Relaxed structures: ZrS

The amount of Mg in ZrS was varied, by putting it in place of one Zr atom in cells of 40, 16 and 8 atoms. In each cell the atoms and the lattice relaxed.

ZrS (P4/nmm), relaxed in optB88-vdW (Quantum ESPRESSO):
{"group": "P4/nmm", "origin": 2, "cell": {"a": 3.615, "c": 5.519}, "sites": [["S", "2c", 0.25, 0.25, 0.2981], ["Zr", "2c", 0.25, 0.25, 0.8116]]}

ZrS (P4/nmm), relaxed in HSE12s (our DFT code):
{"group": "P4/nmm", "origin": 2, "cell": {"a": 3.578, "c": 5.509}, "sites": [["S", "2c", 0.25, 0.25, 0.2989], ["Zr", "2c", 0.25, 0.25, 0.8145]]}

Mg substituting for Zr in ZrS (P4/nmm), 5% Mg, relaxed in r2SCAN (our DFT code):
{"group": "I4", "cell": {"a": 11.411, "c": 11.078}, "sites": [["Mg", "2a", 0, 0, 0.933], ["S", "2a", 0, 0, 0.1682], ["S", "2a", 0, 0, 0.6924], ["S", "4b", 0, 0.5, 0.3994], ["S", "8c", 0.0947, 0.2981, 0.7038], ["S", "8c", 0.0985, 0.8029, 0.908], ["S", "8c", 0.0994, 0.803, 0.4001], ["S", "8c", 0.1003, 0.2987, 0.199], ["Zr", "2a", 0, 0, 0.4566], ["Zr", "4b", 0, 0.5, 0.1452], ["Zr", "8c", 0.0989, 0.3009, 0.4576], ["Zr", "8c", 0.1027, 0.801, 0.6437], ["Zr", "8c", 0.1029, 0.3046, 0.9581], ["Zr", "8c", 0.1045, 0.7896, 0.1449]]}

Mg substituting for Zr in ZrS (P4/nmm), 5% Mg, relaxed in PBEsol (our DFT code):
{"group": "I4", "cell": {"a": 11.329, "c": 10.787}, "sites": [["Mg", "2a", 0, 0, 0.9389], ["S", "2a", 0, 0, 0.1816], ["S", "2a", 0, 0, 0.6916], ["S", "4b", 0, 0.5, 0.4006], ["S", "8c", 0.095, 0.2988, 0.7006], ["S", "8c", 0.0985, 0.8026, 0.9059], ["S", "8c", 0.0997, 0.8022, 0.4018], ["S", "8c", 0.0998, 0.2993, 0.1987], ["Zr", "2a", 0, 0, 0.4517], ["Zr", "4b", 0, 0.5, 0.1468], ["Zr", "8c", 0.0992, 0.3016, 0.4542], ["Zr", "8c", 0.1025, 0.3041, 0.955], ["Zr", "8c", 0.1031, 0.8012, 0.6465], ["Zr", "8c", 0.1043, 0.7919, 0.1476]]}

Mg substituting for Zr in ZrS (P4/nmm), 5% Mg, relaxed in HSE06 (our DFT code):
{"group": "I4", "cell": {"a": 11.337, "c": 11.02}, "sites": [["Mg", "2a", 0, 0, 0.9369], ["S", "2a", 0, 0, 0.1744], ["S", "2a", 0, 0, 0.6929], ["S", "4b", 0, 0.5, 0.399], ["S", "8c", 0.0951, 0.2985, 0.7039], ["S", "8c", 0.0986, 0.8023, 0.9063], ["S", "8c", 0.0997, 0.8025, 0.3998], ["S", "8c", 0.1008, 0.2988, 0.1994], ["Zr", "2a", 0, 0, 0.4562], ["Zr", "4b", 0, 0.5, 0.1446], ["Zr", "8c", 0.0987, 0.3008, 0.4578], ["Zr", "8c", 0.1023, 0.8016, 0.6433], ["Zr", "8c", 0.1027, 0.3037, 0.9587], ["Zr", "8c", 0.1038, 0.79, 0.1438]]}

Mg substituting for Zr in ZrS (P4/nmm), 5% Mg, relaxed in HSE12s (our DFT code):
{"group": "I4", "cell": {"a": 11.335, "c": 10.999}, "sites": [["Mg", "2a", 0, 0, 0.9359], ["S", "2a", 0, 0, 0.1739], ["S", "2a", 0, 0, 0.6924], ["S", "4b", 0, 0.5, 0.3998], ["S", "8c", 0.0953, 0.2985, 0.7032], ["S", "8c", 0.0985, 0.8023, 0.9066], ["S", "8c", 0.0996, 0.8024, 0.4003], ["S", "8c", 0.1006, 0.2989, 0.1991], ["Zr", "2a", 0, 0, 0.4558], ["Zr", "4b", 0, 0.5, 0.1449], ["Zr", "8c", 0.0988, 0.3008, 0.4576], ["Zr", "8c", 0.1023, 0.8014, 0.6436], ["Zr", "8c", 0.1027, 0.3035, 0.9584], ["Zr", "8c", 0.1038, 0.7905, 0.1443]]}

Mg substituting for Zr in ZrS (P4/nmm), 12.5% Mg, relaxed in r2SCAN (our DFT code):
{"group": "I4mm", "cell": {"a": 7.258, "c": 10.95}, "sites": [["Mg", "2a", 0, 0, 0.1097], ["S", "2a", 0, 0, 0.3462], ["S", "2a", 0, 0, 0.8731], ["S", "4b", 0, 0.5, 0.3526], ["S", "8c", 0.2476, 0.2476, 0.1442], ["Zr", "2a", 0, 0, 0.5934], ["Zr", "4b", 0, 0.5, 0.0922], ["Zr", "8c", 0.2398, 0.2398, 0.4028]]}

Mg substituting for Zr in ZrS (P4/nmm), 12.5% Mg, relaxed in PBEsol (our DFT code):
{"group": "I4mm", "cell": {"a": 7.192, "c": 10.705}, "sites": [["Mg", "2a", 0, 0, 0.107], ["S", "2a", 0, 0, 0.3518], ["S", "2a", 0, 0, 0.8648], ["S", "4b", 0, 0.5, 0.3523], ["S", "8c", 0.2478, 0.2478, 0.1449], ["Zr", "2a", 0, 0, 0.5995], ["Zr", "4b", 0, 0.5, 0.095], ["Zr", "8c", 0.243, 0.243, 0.4007]]}

Mg substituting for Zr in ZrS (P4/nmm), 12.5% Mg, relaxed in HSE06 (our DFT code):
{"group": "I4mm", "cell": {"a": 7.208, "c": 10.92}, "sites": [["Mg", "2a", 0, 0, 0.1068], ["S", "2a", 0, 0, 0.3455], ["S", "2a", 0, 0, 0.8696], ["S", "4b", 0, 0.5, 0.3525], ["S", "8c", 0.2483, 0.2483, 0.1457], ["Zr", "2a", 0, 0, 0.5921], ["Zr", "4b", 0, 0.5, 0.0914], ["Zr", "8c", 0.2398, 0.2398, 0.4038]]}

Mg substituting for Zr in ZrS (P4/nmm), 12.5% Mg, relaxed in HSE12s (our DFT code):
{"group": "I4mm", "cell": {"a": 7.204, "c": 10.899}, "sites": [["Mg", "2a", 0, 0, 0.1079], ["S", "2a", 0, 0, 0.347], ["S", "2a", 0, 0, 0.87], ["S", "4b", 0, 0.5, 0.3524], ["S", "8c", 0.2482, 0.2482, 0.1452], ["Zr", "2a", 0, 0, 0.5927], ["Zr", "4b", 0, 0.5, 0.0916], ["Zr", "8c", 0.2405, 0.2405, 0.4034]]}

Mg substituting for Zr in ZrS (P4/nmm), 25% Mg, relaxed in r2SCAN (our DFT code):
8
Lattice="-3.5673 3.5673 0 -3.5673 -3.5673 0 3.5673 0 5.7375" pbc="T T T"
Zr -1.784 0 0.957
Mg -5.351 0 1.412
S -3.567 -1.784 1.623
S -3.567 1.784 1.623
S -1.784 0 3.881
S 1.784 0 4.071
Zr 0 -1.784 4.691
Zr 0 1.784 4.691

Mg substituting for Zr in ZrS (P4/nmm), 25% Mg, relaxed in PBEsol (our DFT code):
8
Lattice="-3.541 3.541 0 -3.541 -3.541 0 3.541 0 5.5689" pbc="T T T"
Zr -1.771 0 0.986
Mg -5.312 0 1.237
S -3.541 -1.771 1.637
S -3.541 1.771 1.637
S -1.771 0 3.76
S 1.771 0 3.961
Zr 0 -1.771 4.529
Zr 0 1.771 4.529

Mg substituting for Zr in ZrS (P4/nmm), 25% Mg, relaxed in optB88-vdW (Quantum ESPRESSO):
8
Lattice="-3.5825 3.5825 0 -3.5825 -3.5825 0 3.5825 0 5.6825" pbc="T T T"
Zr -1.791 0 0.973
Mg -5.374 0 1.363
S -3.583 -1.791 1.634
S -3.583 1.791 1.634
S -1.791 0 3.84
S 1.791 0 4.029
Zr 0 -1.791 4.629
Zr 0 1.791 4.629

Mg substituting for Zr in ZrS (P4/nmm), 25% Mg, relaxed in LAK (VASP) (doubtful: it relaxed to a cell whose proportions differ from the given one's by over 8%):
8
Lattice="-3.5592 3.5592 0 -3.5592 -3.5592 0 3.5592 0 6.3368" pbc="T T T"
Zr -1.78 0 0.845
S -3.559 -1.78 1.567
S -3.559 1.78 1.567
Mg -5.339 0 2.004
S -1.78 0 4.328
S 1.78 0 4.512
Zr 0 -1.78 5.262
Zr 0 1.78 5.262

Mg substituting for Zr in ZrS (P4/nmm), 25% Mg, relaxed in HSE06 (our DFT code):
8
Lattice="-3.5413 3.5413 0 -3.5413 -3.5413 0 3.5413 0 5.7316" pbc="T T T"
Zr -1.771 0 0.956
Mg -5.312 0 1.349
S -3.541 -1.771 1.641
S -3.541 1.771 1.641
S -1.771 0 3.856
S 1.771 0 4.078
Zr 0 -1.771 4.702
Zr 0 1.771 4.702

Mg substituting for Zr in ZrS (P4/nmm), 25% Mg, relaxed in HSE12s (our DFT code):
8
Lattice="-3.54 3.54 0 -3.54 -3.54 0 3.54 0 5.7273" pbc="T T T"
Zr -1.77 0 0.955
Mg -5.31 0 1.38
S -3.54 -1.77 1.63
S -3.54 1.77 1.63
S -1.77 0 3.852
S 1.77 0 4.078
Zr 0 -1.77 4.692
Zr 0 1.77 4.692
